Relaxed structures: ZrMoN2

Biaxial strain was applied to ZrMoN2 in the (0001) plane. Positive strain is tensile. The atoms and the rest of the lattice relaxed, so that the only stress is the imposed one.

ZrMoN2 (P-3m1), -1.5% biaxial strain in the (0001) plane, relaxed in PBE (Quantum ESPRESSO):
{"group": "P-3m1", "cell": {"a": 2.926, "c": 5.892}, "sites": [["Mo", "1a", 0, 0, 0], ["N", "2d", "1/3", "2/3", 0.7645], ["Zr", "1b", 0, 0, 0.5]]}

ZrMoN2 (P-3m1), -3% biaxial strain in the (0001) plane, relaxed in PBE (Quantum ESPRESSO):
{"group": "P-3m1", "cell": {"a": 2.881, "c": 5.935}, "sites": [["Mo", "1a", 0, 0, 0], ["N", "2d", "1/3", "2/3", 0.7652], ["Zr", "1b", 0, 0, 0.5]]}

ZrMoN2 (P-3m1), -4.5% biaxial strain in the (0001) plane, relaxed in PBE (Quantum ESPRESSO):
{"group": "P-3m1", "cell": {"a": 2.837, "c": 5.979}, "sites": [["Mo", "1a", 0, 0, 0], ["N", "2d", "1/3", "2/3", 0.7659], ["Zr", "1b", 0, 0, 0.5]]}

ZrMoN2 (P-3m1), -4.5% biaxial strain in the (0001) plane, other dimensions held, relaxed in PBE (Quantum ESPRESSO):
{"group": "P-3m1", "cell": {"a": 2.837, "c": 5.848}, "sites": [["Mo", "1a", 0, 0, 0], ["N", "2d", "1/3", "2/3", 0.7646], ["Zr", "1b", 0, 0, 0.5]]}
